Relaxed structures: HfS

The crystal structure of HfS was changed from P-6m2 to wurtzite, zinc blende or I41md. The composition was held, and the atoms and the lattice relaxed within each structure's symmetry.

HfS (P-6m2), relaxed in MS1 (VASP):
{"group": "P-6m2", "cell": {"a": 3.378, "c": 3.427}, "sites": [["Hf", "1e", "2/3", "1/3", 0], ["S", "1b", 0, 0, 0.5]]}

HfS (P63mc), unstable to distortion according to a learned potential, relaxed in r2SCAN (our DFT code):
{"group": "P6_3mc", "cell": {"a": 3.447, "c": 8.083}, "sites": [["Hf", "2b", "1/3", "2/3", 0.0354], ["S", "2b", "1/3", "2/3", 0.3406]]}

HfS (P63mc), unstable to distortion according to a learned potential, relaxed in PBEsol (our DFT code):
{"group": "P6_3mc", "cell": {"a": 3.379, "c": 8.1}, "sites": [["Hf", "2b", "1/3", "2/3", 0.0365], ["S", "2b", "1/3", "2/3", 0.3395]]}

HfS (P63mc), unstable to distortion according to a learned potential, relaxed in LDA (VASP):
{"group": "P6_3mc", "cell": {"a": 3.348, "c": 8.051}, "sites": [["Hf", "2b", "1/3", "2/3", 0.0366], ["S", "2b", "1/3", "2/3", 0.3394]]}

HfS (P63mc), unstable to distortion according to a learned potential, relaxed in MS1 (VASP):
{"group": "P6_3mc", "cell": {"a": 3.414, "c": 8.134}, "sites": [["Hf", "2b", "1/3", "2/3", 0.0361], ["S", "2b", "1/3", "2/3", 0.3399]]}

HfS (P63mc), unstable to distortion according to a learned potential, relaxed in r2SCAN+rVV10 (our DFT code):
{"group": "P6_3mc", "cell": {"a": 3.426, "c": 8.087}, "sites": [["Hf", "2b", "1/3", "2/3", 0.0358], ["S", "2b", "1/3", "2/3", 0.3402]]}

HfS (F-43m), unstable to distortion according to a learned potential, relaxed in r2SCAN (our DFT code):
{"group": "F-43m", "cell": {"a": 5.652}, "sites": [["Hf", "4a", 0, 0, 0], ["S", "4d", 0.25, 0.25, 0.75]]}

HfS (F-43m), unstable to distortion according to a learned potential, relaxed in PBEsol (our DFT code):
{"group": "F-43m", "cell": {"a": 5.615}, "sites": [["Hf", "4a", 0, 0, 0], ["S", "4d", 0.25, 0.25, 0.75]]}

HfS (F-43m), unstable to distortion according to a learned potential, relaxed in LDA (VASP):
{"group": "F-43m", "cell": {"a": 5.576}, "sites": [["Hf", "4a", 0, 0, 0], ["S", "4d", 0.25, 0.25, 0.75]]}

HfS (F-43m), unstable to distortion according to a learned potential, relaxed in MS1 (VASP):
{"group": "F-43m", "cell": {"a": 5.65}, "sites": [["Hf", "4a", 0, 0, 0], ["S", "4d", 0.25, 0.25, 0.75]]}

HfS (F-43m), unstable to distortion according to a learned potential, relaxed in r2SCAN+rVV10 (our DFT code):
{"group": "F-43m", "cell": {"a": 5.635}, "sites": [["Hf", "4a", 0, 0, 0], ["S", "4d", 0.25, 0.25, 0.75]]}

HfS (I41md), relaxed in LDA (VASP):
{"group": "I4_1md", "cell": {"a": 3.344, "c": 11.66}, "sites": [["Hf", "4a", 0, 0, 0.75], ["S", "4a", 0, 0, 0.3334]]}

HfS (I41md), relaxed in MS1 (VASP):
{"group": "I4_1md", "cell": {"a": 3.385, "c": 11.805}, "sites": [["Hf", "4a", 0, 0, 0.75], ["S", "4a", 0, 0, 0.3334]]}

HfS (I41md), relaxed in r2SCAN+rVV10 (our DFT code):
{"group": "I4_1md", "cell": {"a": 3.389, "c": 11.809}, "sites": [["Hf", "4a", 0, 0, 0.75], ["S", "4a", 0, 0, 0.3334]]}
